Relaxed structures: SiGe

In SiGe at 6 GPa, every Si atom was replaced by C or Sn. Each began in the structure of SiGe, and the atoms and the lattice relaxed at 6 GPa within its symmetry.

SiGe (Pmma), at 6 GPa, relaxed in PBEsol (VASP):
{"group": "Pmma", "cell": {"a": 3.835, "b": 3.842, "c": 5.421}, "sites": [["Ge", "2e", 0.25, 0, 0.8691], ["Si", "2f", 0.25, 0.5, 0.62]]}

SiGe (Pmma), at 6 GPa, relaxed in PBEsol+D3(BJ) (GPAW):
{"group": "Pmma", "cell": {"a": 3.816, "b": 3.827, "c": 5.399}, "sites": [["Ge", "2e", 0.25, 0, 0.869], ["Si", "2f", 0.25, 0.5, 0.6195]]}

SnGe (Pmma), at 6 GPa, relaxed in PBEsol (VASP):
{"group": "Pmma", "cell": {"a": 4.161, "b": 4.198, "c": 5.97}, "sites": [["Ge", "2e", 0.25, 0, 0.8919], ["Sn", "2f", 0.25, 0.5, 0.6441]]}

SnGe (Pmma), at 6 GPa, relaxed in PBEsol+D3(BJ) (GPAW):
{"group": "Pmma", "cell": {"a": 4.128, "b": 4.165, "c": 5.918}, "sites": [["Ge", "2e", 0.25, 0, 0.8915], ["Sn", "2f", 0.25, 0.5, 0.6441]]}
